Relaxed structures: Mg3Y3AgCuZn

In Mg3Y3AgCuZn, one Zn atom in 6 was replaced by Al, In or Sn. All runs used one cell of 54 atoms, in which the atoms and the lattice relaxed.

Mg3Y3AgCuZn (P3), relaxed in r2SCAN:
{"group": "P3", "cell": {"a": 7.543, "c": 4.112}, "sites": [["Ag", "1b", "1/3", "2/3", 0.4999], ["Cu", "1a", 0, 0, 0.0002], ["Mg", "3d", 0.2391, 0.2377, 0.5], ["Y", "3d", 0.4102, 0.0043, 0.9999], ["Zn", "1c", "2/3", "1/3", 0.5002]]}

Mg3Y3AgCuZn (P3), relaxed in PBEsol:
{"group": "P3", "cell": {"a": 7.46, "c": 4.075}, "sites": [["Ag", "1b", "1/3", "2/3", 0.5001], ["Cu", "1a", 0, 0, 0.9998], ["Mg", "3d", 0.2408, 0.0013, 0.5], ["Y", "3d", 0.4097, 0.4062, 0.0001], ["Zn", "1c", "2/3", "1/3", 0.4998]]}

Mg3Y3AgCuZn (P3), relaxed in HSE06:
{"group": "P3", "cell": {"a": 7.607, "c": 4.114}, "sites": [["Ag", "1b", "1/3", "2/3", 0.5001], ["Cu", "1a", 0, 0, 0.9998], ["Mg", "3d", 0.2398, 0.0007, 0.5], ["Y", "3d", 0.4109, 0.4066, 0.0001], ["Zn", "1c", "2/3", "1/3", 0.4999]]}

Mg3Y3AgCuZn (P3), relaxed in HSE03:
{"group": "P3", "cell": {"a": 7.602, "c": 4.123}, "sites": [["Ag", "1b", "1/3", "2/3", 0.4999], ["Cu", "1a", 0, 0, 0.0002], ["Mg", "3d", 0.2398, 0.2391, 0.5], ["Y", "3d", 0.4107, 0.0043, 0.9999], ["Zn", "1c", "2/3", "1/3", 0.5001]]}

Al substituting for Zn in Mg3Y3AgCuZn (P3), 1 in 6, relaxed in r2SCAN:
{"group": "R3", "cell": {"a": 13.069, "c": 24.731}, "sites": [["Ag", "9b", 0.0006, 0.667, 0.9167], ["Ag", "9b", 0.0013, 0.667, 0.4166], ["Al", "3a", 0, 0, 0.2501], ["Cu", "9b", 0.0005, 0.3337, 0.3333], ["Cu", "9b", 0.0006, 0.3335, 0.8334], ["Mg", "9b", 0.078, 0.2521, 0.7497], ["Mg", "9b", 0.0782, 0.2529, 0.0833], ["Mg", "9b", 0.0786, 0.2523, 0.25], ["Mg", "9b", 0.0788, 0.2534, 0.583], ["Mg", "9b", 0.0791, 0.254, 0.417], ["Mg", "9b", 0.0794, 0.2538, 0.9169], ["Y", "9b", 0.1944, 0.1334, 0.8335], ["Y", "9b", 0.1948, 0.1339, 0.6663], ["Y", "9b", 0.1959, 0.1344, 0.0002], ["Y", "9b", 0.1962, 0.1346, 0.4999], ["Y", "9b", 0.1968, 0.135, 0.335], ["Y", "9b", 0.197, 0.1354, 0.1652], ["Zn", "3a", 0, 0, 0.0821], ["Zn", "3a", 0, 0, 0.4181], ["Zn", "3a", 0, 0, 0.5824], ["Zn", "3a", 0, 0, 0.75], ["Zn", "3a", 0, 0, 0.9175]]}

Al substituting for Zn in Mg3Y3AgCuZn (P3), 1 in 6, relaxed in PBEsol:
{"group": "R3", "cell": {"a": 12.934, "c": 24.487}, "sites": [["Ag", "9b", 0.0004, 0.6668, 0.5834], ["Ag", "9b", 0.0013, 0.667, 0.0833], ["Al", "3a", 0, 0, 0.9168], ["Cu", "9b", 0.0001, 0.3338, 0.1667], ["Cu", "9b", 0.0001, 0.333, 0.3334], ["Mg", "9b", 0.0786, 0.2516, 0.4164], ["Mg", "9b", 0.0789, 0.2523, 0.7501], ["Mg", "9b", 0.0794, 0.2524, 0.9167], ["Mg", "9b", 0.0795, 0.2529, 0.2497], ["Mg", "9b", 0.0797, 0.2535, 0.0836], ["Mg", "9b", 0.08, 0.2532, 0.5836], ["Y", "9b", 0.1949, 0.1336, 0.5002], ["Y", "9b", 0.1951, 0.1341, 0.3329], ["Y", "9b", 0.1962, 0.1346, 0.6669], ["Y", "9b", 0.1964, 0.1347, 0.1664], ["Y", "9b", 0.1974, 0.7286, 0.4986], ["Y", "9b", 0.1977, 0.1355, 0.0015], ["Zn", "3a", 0, 0, 0.0842], ["Zn", "3a", 0, 0, 0.2491], ["Zn", "3a", 0, 0, 0.4167], ["Zn", "3a", 0, 0, 0.5841], ["Zn", "3a", 0, 0, 0.7494]]}

Al substituting for Zn in Mg3Y3AgCuZn (P3), 1 in 6, relaxed in HSE06:
{"group": "R3", "cell": {"a": 13.165, "c": 24.768}, "sites": [["Ag", "9b", 0.0012, 0.6672, 0.5834], ["Ag", "9b", 0.0014, 0.6669, 0.0833], ["Al", "3a", 0, 0, 0.9168], ["Cu", "9b", 0.0011, 0.3337, 0], ["Cu", "9b", 0.0013, 0.3341, 0.5], ["Mg", "9b", 0.0786, 0.252, 0.4164], ["Mg", "9b", 0.0789, 0.253, 0.7497], ["Mg", "9b", 0.079, 0.2514, 0.9168], ["Mg", "9b", 0.0791, 0.4927, 0.2504], ["Mg", "9b", 0.0792, 0.4923, 0.7506], ["Mg", "9b", 0.0795, 0.2535, 0.2495], ["Y", "9b", 0.194, 0.1334, 0.5004], ["Y", "9b", 0.1944, 0.134, 0.3327], ["Y", "9b", 0.1955, 0.1344, 0.0017], ["Y", "9b", 0.1956, 0.1349, 0.8318], ["Y", "9b", 0.1964, 0.1349, 0.6667], ["Y", "9b", 0.1968, 0.1351, 0.1666], ["Zn", "3a", 0, 0, 0.0859], ["Zn", "3a", 0, 0, 0.2484], ["Zn", "3a", 0, 0, 0.4167], ["Zn", "3a", 0, 0, 0.5847], ["Zn", "3a", 0, 0, 0.7477]]}

Al substituting for Zn in Mg3Y3AgCuZn (P3), 1 in 6, relaxed in HSE03:
{"group": "R3", "cell": {"a": 13.16, "c": 24.811}, "sites": [["Ag", "9b", 0.0011, 0.6671, 0.5834], ["Ag", "9b", 0.0013, 0.6669, 0.0833], ["Al", "3a", 0, 0, 0.9168], ["Cu", "9b", 0.0009, 0.3336, 0], ["Cu", "9b", 0.0011, 0.3339, 0.5], ["Mg", "9b", 0.0787, 0.2521, 0.4164], ["Mg", "9b", 0.079, 0.253, 0.7497], ["Mg", "9b", 0.0791, 0.2516, 0.9167], ["Mg", "9b", 0.0793, 0.4927, 0.2503], ["Mg", "9b", 0.0793, 0.4924, 0.7505], ["Mg", "9b", 0.0795, 0.2535, 0.2496], ["Y", "9b", 0.1942, 0.1335, 0.5003], ["Y", "9b", 0.1946, 0.134, 0.3328], ["Y", "9b", 0.1957, 0.1345, 0.0016], ["Y", "9b", 0.1958, 0.1349, 0.8319], ["Y", "9b", 0.1963, 0.1348, 0.6667], ["Y", "9b", 0.1967, 0.135, 0.1666], ["Zn", "3a", 0, 0, 0.0855], ["Zn", "3a", 0, 0, 0.2487], ["Zn", "3a", 0, 0, 0.4167], ["Zn", "3a", 0, 0, 0.5845], ["Zn", "3a", 0, 0, 0.748]]}

In substituting for Zn in Mg3Y3AgCuZn (P3), 1 in 6, relaxed in r2SCAN:
{"group": "R3", "cell": {"a": 13.096, "c": 24.744}, "sites": [["Ag", "9b", 0, 0.6664, 0.5834], ["Ag", "9b", 0.0022, 0.6671, 0.4166], ["Cu", "9b", 0.0003, 0.3342, 0.3334], ["Cu", "9b", 0.0004, 0.3325, 0.8333], ["In", "3a", 0, 0, 0.2501], ["Mg", "9b", 0.0774, 0.2513, 0.7494], ["Mg", "9b", 0.0775, 0.2523, 0.0836], ["Mg", "9b", 0.0778, 0.4909, 0.9167], ["Mg", "9b", 0.0788, 0.4915, 0.0836], ["Mg", "9b", 0.079, 0.2531, 0.9171], ["Mg", "9b", 0.079, 0.2533, 0.5829], ["Y", "9b", 0.194, 0.133, 0.8336], ["Y", "9b", 0.1942, 0.1338, 0.6661], ["Y", "9b", 0.1956, 0.7294, 0.831], ["Y", "9b", 0.196, 0.1345, 0.4995], ["Y", "9b", 0.196, 0.1345, 0.0004], ["Y", "9b", 0.1965, 0.73, 0.0027], ["Zn", "3a", 0, 0, 0.0825], ["Zn", "3a", 0, 0, 0.4179], ["Zn", "3a", 0, 0, 0.5819], ["Zn", "3a", 0, 0, 0.7499], ["Zn", "3a", 0, 0, 0.9179]]}

In substituting for Zn in Mg3Y3AgCuZn (P3), 1 in 6, relaxed in PBEsol:
{"group": "R3", "cell": {"a": 12.961, "c": 24.494}, "sites": [["Ag", "9b", 0.0002, 0.6667, 0.2501], ["Ag", "9b", 0.0022, 0.6671, 0.0833], ["Cu", "9b", 0, 0.3321, 0.5], ["Cu", "9b", 0.0009, 0.3334, 0.3334], ["In", "3a", 0, 0, 0.9168], ["Mg", "9b", 0.0779, 0.4919, 0.5833], ["Mg", "9b", 0.078, 0.2507, 0.4161], ["Mg", "9b", 0.0783, 0.2518, 0.7505], ["Mg", "9b", 0.0794, 0.4927, 0.7501], ["Mg", "9b", 0.0795, 0.2525, 0.5838], ["Mg", "9b", 0.0798, 0.2528, 0.2496], ["Y", "9b", 0.1944, 0.1333, 0.5003], ["Y", "9b", 0.1945, 0.134, 0.3327], ["Y", "9b", 0.1951, 0.7299, 0.4978], ["Y", "9b", 0.196, 0.7304, 0.6692], ["Y", "9b", 0.1961, 0.1347, 0.166], ["Y", "9b", 0.1962, 0.1346, 0.6672], ["Zn", "3a", 0, 0, 0.0839], ["Zn", "3a", 0, 0, 0.2487], ["Zn", "3a", 0, 0, 0.4166], ["Zn", "3a", 0, 0, 0.5845], ["Zn", "3a", 0, 0, 0.7498]]}

In substituting for Zn in Mg3Y3AgCuZn (P3), 1 in 6, relaxed in HSE06:
{"group": "R3", "cell": {"a": 13.193, "c": 24.782}, "sites": [["Ag", "9b", 0.0007, 0.6671, 0.9167], ["Ag", "9b", 0.0024, 0.6671, 0.4166], ["Cu", "9b", 0.0001, 0.3324, 0.6667], ["Cu", "9b", 0.0003, 0.3347, 0.5], ["In", "3a", 0, 0, 0.2502], ["Mg", "9b", 0.078, 0.2511, 0.7495], ["Mg", "9b", 0.0782, 0.2524, 0.0834], ["Mg", "9b", 0.0786, 0.4923, 0.9167], ["Mg", "9b", 0.0786, 0.492, 0.0838], ["Mg", "9b", 0.0796, 0.2534, 0.5827], ["Mg", "9b", 0.0798, 0.2535, 0.9173], ["Y", "9b", 0.1935, 0.1331, 0.8339], ["Y", "9b", 0.1936, 0.1339, 0.6659], ["Y", "9b", 0.1958, 0.7286, 0.8309], ["Y", "9b", 0.1966, 0.1352, 0.0004], ["Y", "9b", 0.1966, 0.1352, 0.4994], ["Y", "9b", 0.1968, 0.7293, 0.0028], ["Zn", "3a", 0, 0, 0.0813], ["Zn", "3a", 0, 0, 0.4189], ["Zn", "3a", 0, 0, 0.5809], ["Zn", "3a", 0, 0, 0.7501], ["Zn", "3a", 0, 0, 0.9187]]}

In substituting for Zn in Mg3Y3AgCuZn (P3), 1 in 6, relaxed in HSE03:
{"group": "R3", "cell": {"a": 13.188, "c": 24.826}, "sites": [["Ag", "9b", 0.0005, 0.6671, 0.5834], ["Ag", "9b", 0.0023, 0.6671, 0.0833], ["Cu", "9b", 0.0003, 0.3327, 0.3334], ["Cu", "9b", 0.0005, 0.3345, 0.1667], ["In", "3a", 0, 0, 0.9168], ["Mg", "9b", 0.0781, 0.2512, 0.4161], ["Mg", "9b", 0.0783, 0.2524, 0.7502], ["Mg", "9b", 0.0783, 0.4921, 0.5834], ["Mg", "9b", 0.0787, 0.4921, 0.7503], ["Mg", "9b", 0.0796, 0.2533, 0.2494], ["Mg", "9b", 0.0797, 0.2533, 0.5839], ["Y", "9b", 0.1937, 0.1332, 0.5004], ["Y", "9b", 0.1939, 0.1339, 0.3326], ["Y", "9b", 0.1959, 0.7289, 0.4977], ["Y", "9b", 0.1963, 0.135, 0.667], ["Y", "9b", 0.1964, 0.135, 0.1661], ["Y", "9b", 0.1967, 0.7295, 0.6693], ["Zn", "3a", 0, 0, 0.0852], ["Zn", "3a", 0, 0, 0.248], ["Zn", "3a", 0, 0, 0.4167], ["Zn", "3a", 0, 0, 0.585], ["Zn", "3a", 0, 0, 0.7485]]}

Sn substituting for Zn in Mg3Y3AgCuZn (P3), 1 in 6, relaxed in r2SCAN:
{"group": "R3", "cell": {"a": 13.083, "c": 24.768}, "sites": [["Ag", "9b", 0.0011, 0.6671, 0.9167], ["Ag", "9b", 0.0023, 0.6669, 0.4166], ["Cu", "9b", 0, 0.3338, 0], ["Cu", "9b", 0.0017, 0.3339, 0.8334], ["Mg", "9b", 0.0772, 0.2513, 0.7493], ["Mg", "9b", 0.0775, 0.252, 0.0833], ["Mg", "9b", 0.0776, 0.491, 0.9168], ["Mg", "9b", 0.079, 0.4914, 0.084], ["Mg", "9b", 0.0794, 0.4924, 0.5837], ["Mg", "9b", 0.0795, 0.2537, 0.5828], ["Sn", "3a", 0, 0, 0.2502], ["Y", "9b", 0.1941, 0.1332, 0.8337], ["Y", "9b", 0.1946, 0.1342, 0.666], ["Y", "9b", 0.1959, 0.7286, 0.8306], ["Y", "9b", 0.1965, 0.729, 0.0032], ["Y", "9b", 0.1968, 0.135, 0.0001], ["Y", "9b", 0.1974, 0.1355, 0.4997], ["Zn", "3a", 0, 0, 0.0804], ["Zn", "3a", 0, 0, 0.4199], ["Zn", "3a", 0, 0, 0.5817], ["Zn", "3a", 0, 0, 0.75], ["Zn", "3a", 0, 0, 0.918]]}

Sn substituting for Zn in Mg3Y3AgCuZn (P3), 1 in 6, relaxed in PBEsol:
{"group": "R3", "cell": {"a": 12.95, "c": 24.516}, "sites": [["Ag", "9b", 0.0009, 0.667, 0.9167], ["Ag", "9b", 0.0024, 0.667, 0.4166], ["Cu", "9b", 0.0003, 0.3335, 0.3333], ["Cu", "9b", 0.0014, 0.3336, 0.8334], ["Mg", "9b", 0.0777, 0.492, 0.9168], ["Mg", "9b", 0.0778, 0.2507, 0.7494], ["Mg", "9b", 0.0783, 0.2515, 0.0835], ["Mg", "9b", 0.0794, 0.4926, 0.0838], ["Mg", "9b", 0.0798, 0.4936, 0.5838], ["Mg", "9b", 0.0802, 0.4938, 0.2495], ["Sn", "3a", 0, 0, 0.2502], ["Y", "9b", 0.1944, 0.1334, 0.8337], ["Y", "9b", 0.1949, 0.1343, 0.6659], ["Y", "9b", 0.1956, 0.729, 0.8307], ["Y", "9b", 0.1962, 0.7294, 0.0031], ["Y", "9b", 0.1971, 0.1352, 0.0002], ["Y", "9b", 0.1977, 0.7287, 0.1663], ["Zn", "3a", 0, 0, 0.0809], ["Zn", "3a", 0, 0, 0.4194], ["Zn", "3a", 0, 0, 0.5817], ["Zn", "3a", 0, 0, 0.75], ["Zn", "3a", 0, 0, 0.918]]}

Sn substituting for Zn in Mg3Y3AgCuZn (P3), 1 in 6, relaxed in HSE06:
{"group": "R3", "cell": {"a": 13.181, "c": 24.786}, "sites": [["Ag", "9b", 0.0016, 0.6673, 0.5834], ["Ag", "9b", 0.0025, 0.6669, 0.0832], ["Cu", "9b", 0.001, 0.3334, 0], ["Cu", "9b", 0.0023, 0.3345, 0.5001], ["Mg", "9b", 0.0778, 0.2511, 0.416], ["Mg", "9b", 0.0782, 0.2519, 0.7498], ["Mg", "9b", 0.0785, 0.4924, 0.5835], ["Mg", "9b", 0.0789, 0.492, 0.7508], ["Mg", "9b", 0.079, 0.4929, 0.2505], ["Mg", "9b", 0.0795, 0.4932, 0.916], ["Sn", "3a", 0, 0, 0.917], ["Y", "9b", 0.1939, 0.1334, 0.5005], ["Y", "9b", 0.1942, 0.1344, 0.3324], ["Y", "9b", 0.1961, 0.7276, 0.4973], ["Y", "9b", 0.1966, 0.7282, 0.6699], ["Y", "9b", 0.197, 0.7285, 0.8331], ["Y", "9b", 0.1974, 0.1357, 0.6666], ["Zn", "3a", 0, 0, 0.0876], ["Zn", "3a", 0, 0, 0.2475], ["Zn", "3a", 0, 0, 0.4168], ["Zn", "3a", 0, 0, 0.5852], ["Zn", "3a", 0, 0, 0.7461]]}

Sn substituting for Zn in Mg3Y3AgCuZn (P3), 1 in 6, relaxed in HSE03:
{"group": "R3", "cell": {"a": 13.174, "c": 24.842}, "sites": [["Ag", "9b", 0.0014, 0.6673, 0.9167], ["Ag", "9b", 0.0023, 0.6669, 0.4166], ["Cu", "9b", 0, 0.3341, 0], ["Cu", "9b", 0.002, 0.3343, 0.8334], ["Mg", "9b", 0.0779, 0.2513, 0.7494], ["Mg", "9b", 0.0782, 0.252, 0.0832], ["Mg", "9b", 0.0782, 0.4922, 0.9168], ["Mg", "9b", 0.079, 0.4921, 0.084], ["Mg", "9b", 0.0792, 0.493, 0.5838], ["Mg", "9b", 0.0796, 0.4932, 0.2494], ["Sn", "3a", 0, 0, 0.2503], ["Y", "9b", 0.194, 0.1334, 0.8338], ["Y", "9b", 0.1944, 0.1343, 0.6658], ["Y", "9b", 0.1962, 0.7279, 0.8308], ["Y", "9b", 0.1966, 0.7284, 0.0031], ["Y", "9b", 0.1972, 0.1355, 0], ["Y", "9b", 0.1973, 0.7285, 0.1664], ["Zn", "3a", 0, 0, 0.0799], ["Zn", "3a", 0, 0, 0.4205], ["Zn", "3a", 0, 0, 0.5813], ["Zn", "3a", 0, 0, 0.7501], ["Zn", "3a", 0, 0, 0.9182]]}
